Relaxed structures: SrCaZr2O6

In SrCaZr2O6, every Sr atom was replaced by Ba or Pb. Each began in the structure of SrCaZr2O6, and the atoms and the lattice relaxed within its symmetry.

BaCaZr2O6 (P4/mmm), held on the lattice of SrCaZr2O6, relaxed in PBEsol (VASP):
{"group": "P4/mmm", "cell": {"a": 4.117, "c": 8.233}, "sites": [["Ba", "1c", 0.5, 0.5, 0], ["Ca", "1d", 0.5, 0.5, 0.5], ["O", "1a", 0, 0, 0], ["O", "1b", 0, 0, 0.5], ["O", "4i", 0, 0.5, 0.26], ["Zr", "2g", 0, 0, 0.2547]]}
